Relaxed structures: YRuZn4

In YRuZn4, every Y atom was replaced by La or Lu. Each began in the structure of YRuZn4, and the atoms and the lattice relaxed within its symmetry.

YRuZn4 (F-43m), relaxed in PBEsol (GPAW):
{"group": "F-43m", "cell": {"a": 7.126}, "sites": [["Ru", "4c", 0.25, 0.25, 0.25], ["Y", "4a", 0, 0, 0], ["Zn", "16e", 0.1235, 0.1235, 0.6235]]}

YRuZn4 (F-43m), relaxed in rVV10 (our DFT code):
{"group": "F-43m", "cell": {"a": 7.279}, "sites": [["Ru", "4c", 0.25, 0.25, 0.25], ["Y", "4a", 0, 0, 0], ["Zn", "16e", 0.1235, 0.1235, 0.6235]]}

YRuZn4 (F-43m), relaxed in OFR2 (VASP):
{"group": "F-43m", "cell": {"a": 7.135}, "sites": [["Ru", "4c", 0.25, 0.25, 0.25], ["Y", "4a", 0, 0, 0], ["Zn", "16e", 0.1234, 0.1234, 0.6234]]}

YRuZn4 (F-43m), relaxed in MS2 (GPAW):
{"group": "F-43m", "cell": {"a": 7.137}, "sites": [["Ru", "4c", 0.25, 0.25, 0.25], ["Y", "4a", 0, 0, 0], ["Zn", "16e", 0.1234, 0.1234, 0.6234]]}

YRuZn4 (F-43m), relaxed in HISS+SOC (our DFT code):
{"group": "F-43m", "cell": {"a": 7.194}, "sites": [["Ru", "4c", 0.25, 0.25, 0.25], ["Y", "4a", 0, 0, 0], ["Zn", "16e", 0.1232, 0.1232, 0.6232]]}

YRuZn4 (F-43m), relaxed in HSE06 (our DFT code):
{"group": "F-43m", "cell": {"a": 7.22}, "sites": [["Ru", "4c", 0.25, 0.25, 0.25], ["Y", "4a", 0, 0, 0], ["Zn", "16e", 0.1232, 0.1232, 0.6232]]}

LaRuZn4 (F-43m), relaxed in PBEsol (GPAW):
{"group": "F-43m", "cell": {"a": 7.31}, "sites": [["La", "4a", 0, 0, 0], ["Ru", "4c", 0.25, 0.25, 0.25], ["Zn", "16e", 0.1229, 0.1229, 0.6229]]}

LaRuZn4 (F-43m), relaxed in rVV10 (our DFT code):
{"group": "F-43m", "cell": {"a": 7.486}, "sites": [["La", "4a", 0, 0, 0], ["Ru", "4c", 0.25, 0.25, 0.25], ["Zn", "16e", 0.1228, 0.1228, 0.6228]]}

LaRuZn4 (F-43m), relaxed in OFR2 (VASP):
{"group": "F-43m", "cell": {"a": 7.325}, "sites": [["La", "4a", 0, 0, 0], ["Ru", "4c", 0.25, 0.25, 0.25], ["Zn", "16e", 0.1228, 0.1228, 0.6228]]}

LaRuZn4 (F-43m), relaxed in MS2 (GPAW):
{"group": "F-43m", "cell": {"a": 7.317}, "sites": [["La", "4a", 0, 0, 0], ["Ru", "4c", 0.25, 0.25, 0.25], ["Zn", "16e", 0.1228, 0.1228, 0.6228]]}

LaRuZn4 (F-43m), relaxed in HISS+SOC (our DFT code):
{"group": "F-43m", "cell": {"a": 7.401}, "sites": [["La", "4a", 0, 0, 0], ["Ru", "4c", 0.25, 0.25, 0.25], ["Zn", "16e", 0.1226, 0.1226, 0.6226]]}

LaRuZn4 (F-43m), relaxed in HSE06 (our DFT code):
{"group": "F-43m", "cell": {"a": 7.416}, "sites": [["La", "4a", 0, 0, 0], ["Ru", "4c", 0.25, 0.25, 0.25], ["Zn", "16e", 0.1226, 0.1226, 0.6226]]}

LuRuZn4 (F-43m), relaxed in PBEsol (GPAW):
{"group": "F-43m", "cell": {"a": 7.06}, "sites": [["Lu", "4a", 0, 0, 0], ["Ru", "4c", 0.25, 0.25, 0.25], ["Zn", "16e", 0.1238, 0.1238, 0.6238]]}

LuRuZn4 (F-43m), relaxed in rVV10 (our DFT code):
{"group": "F-43m", "cell": {"a": 7.205}, "sites": [["Lu", "4a", 0, 0, 0], ["Ru", "4c", 0.25, 0.25, 0.25], ["Zn", "16e", 0.1238, 0.1238, 0.6238]]}

LuRuZn4 (F-43m), relaxed in OFR2 (VASP):
{"group": "F-43m", "cell": {"a": 7.069}, "sites": [["Lu", "4a", 0, 0, 0], ["Ru", "4c", 0.25, 0.25, 0.25], ["Zn", "16e", 0.1237, 0.1237, 0.6237]]}

LuRuZn4 (F-43m), relaxed in MS2 (GPAW):
{"group": "F-43m", "cell": {"a": 7.047}, "sites": [["Lu", "4a", 0, 0, 0], ["Ru", "4c", 0.25, 0.25, 0.25], ["Zn", "16e", 0.1238, 0.1238, 0.6238]]}

LuRuZn4 (F-43m), relaxed in HISS+SOC (our DFT code):
{"group": "F-43m", "cell": {"a": 7.124}, "sites": [["Lu", "4a", 0, 0, 0], ["Ru", "4c", 0.25, 0.25, 0.25], ["Zn", "16e", 0.1235, 0.1235, 0.6235]]}

LuRuZn4 (F-43m), relaxed in HSE06 (our DFT code):
{"group": "F-43m", "cell": {"a": 7.157}, "sites": [["Lu", "4a", 0, 0, 0], ["Ru", "4c", 0.25, 0.25, 0.25], ["Zn", "16e", 0.1234, 0.1234, 0.6234]]}
